Crystal record: POCl (P4/nmm)

POCl was derived from SbOCl (P4/nmm) by replacing Sb by P.

Structure relaxed by HSE06+D3 in the program VASP. Relaxed separately: r2SCAN+D3(BJ) (VASP), r2SCAN+D4 (VASP) and SCAN+rVV10 (VASP).

Computing times, on virtual CPUs of a shared AMD EPYC server
Method | k-points | One run
HSE06+D3 (VASP) | 6×6×3 | 3.1 min on 12 CPUs
r2SCAN+D3(BJ) (VASP) | 7×7×4 | 54 s on 1 CPU
r2SCAN+D4 (VASP) | 7×7×4 | 94 s on 1 CPU
SCAN+rVV10 (VASP) | 7×7×4 | 81 s on 1 CPU
RS-DDH (VASP) | 4×4×2 | 2.8 min on 1 CPU
One run is the wall time to compute the 6-atom cell from scratch, at fixed geometry with those k-points, plus any analysis of its bands, orbitals and charges, which differs between methods. One run of RS-DDH (VASP) leaves out the run for its permittivity. Semilocal runs correct the energies, forces and stresses of HSE06+D3 (VASP) for a coarse k-mesh, and a single run's time leaves them out.

A machine-learned potential finds that this structure, once disturbed, distorts and gains at least 535 meV per atom. The formation energy's elemental references include orthorhombic P. HSE06+D3 (VASP): In tests on layered crystals, this functional mostly had a layer's own lattice within 1%, but put the layers 2 to 3% too far apart. SCAN+rVV10 is the meta-GGA SCAN with nonlocal correlation for dispersion forces. SCAN+rVV10 typically makes a semiconductor's gap 0.8 eV too narrow.

Property | Method and value
Band gap (eV) | HSE06+D3 gives 1.84, r2SCAN+D3(BJ) gives 1.17, r2SCAN+D4 gives 1.19, SCAN+rVV10 gives 1.10
Formation energy (eV/atom) | r2SCAN+D3(BJ) gives −0.590, SCAN+rVV10 gives −0.671
Volume per atom (Å³) | HSE06+D3 gives 14.56, r2SCAN+D3(BJ) gives 14.37, r2SCAN+D4 gives 14.46, SCAN+rVV10 gives 14.46
Harmonic-mean electron mass (m_e) | r2SCAN+D3(BJ) gives 0.286, SCAN+rVV10 gives 0.281
Harmonic-mean hole mass (m_e) | r2SCAN+D3(BJ) gives 0.70, SCAN+rVV10 gives 0.71

In HSE06+D3 the gap is indirect. Local-orbital BLYP+D3 in the program SIESTA disagrees on the volume per atom, giving 15.73 Å³.

At 0 K, rev-vdW-DF2 in the program VASP finds it unstable, with imaginary vibration at the zone centre (down to 336i cm⁻¹).

{"space_group": "P4/nmm (No. 129, origin choice 1)", "abc_angstrom": [3.341, 3.341, 7.829], "angles": [90, 90, 90], "sites": [["O", "2a", 0, 0, 0], ["Cl", "2c", 0, 0.5, 0.3093], ["P", "2c", 0.5, 0, 0.1335]]}

P has 4 Cl at 2.73 and 4 O at 1.97 Å.